PbCdTe2 (C2/m)

The starting structure is that of PbTe (Fm-3m), with 1/2 of the Pb replaced by Cd in one ordered arrangement.

PBE: plane-wave DFT (GPAW), gave the structure
MACE-MPA-0: machine-learned potential, relaxed for itself
r2SCAN: meta-GGA DFT (VASP), at the PBE geometry
PBEsol: plane-wave DFT (VASP), relaxed for itself

Computing times, on virtual CPUs of a shared server
Method | k-points | One run
PBE (GPAW) | 6×6×3 | 3.4 min on 4 CPUs
PBEsol (VASP) | 6×6×3 | not given
r2SCAN (VASP) | 6×6×3 | not given
MACE-MPA-0 | n/a | under 1 s on 1 CPU
One run is the wall time to compute the 8-atom cell from scratch, at fixed geometry with those k-points, plus any analysis of its bands, orbitals and charges, which differs between methods.

A machine-learned potential finds that this structure, once disturbed, distorts and gains at least 8 meV per atom. Spin-orbit coupling is left out of the properties listed below, though the crystal holds Pb and Te.

The crystal is monoclinic (C2/m). Its primitive cell in POSCAR format:
PbCdTe2
1.0
2.2426 7.4046 0.0017
-2.2426 7.4046 0.0017
0 -1.2764 7.6302
Cd Te Pb
2 4 2
Direct
0.6204 0.6204 0.3753
0.3796 0.3796 0.6247
0.7568 0.7568 0.7267
0.5 0.5 0
0.2432 0.2432 0.2733
0 0 0.5
0.869 0.869 0.1237
0.131 0.131 0.8763

Cd has 6 Te at 3.07 to 3.15 Å.

At 0 K, local-orbital PBE in the program SIESTA finds no imaginary vibration at the zone centre, though MACE-MPA-0 finds a vibration that is very soft or unstable.

Band gap (eV): PBE gives 0.00, r2SCAN gives 0.19, PBEsol gives 0.00
Formation energy (eV/atom): PBE gives −0.332, MACE-MPA-0 gives −0.361, PBEsol gives −0.310
Volume per atom (Å³): PBE gives 31.68, MACE-MPA-0 gives 31.97, PBEsol gives 30.06
Bulk modulus (GPa): MACE-MPA-0 gives 39
Shear modulus (GPa): MACE-MPA-0 gives 18
Highest TO phonon at Γ (cm⁻¹): MACE-MPA-0 gives 102

It has no band gap in PBE.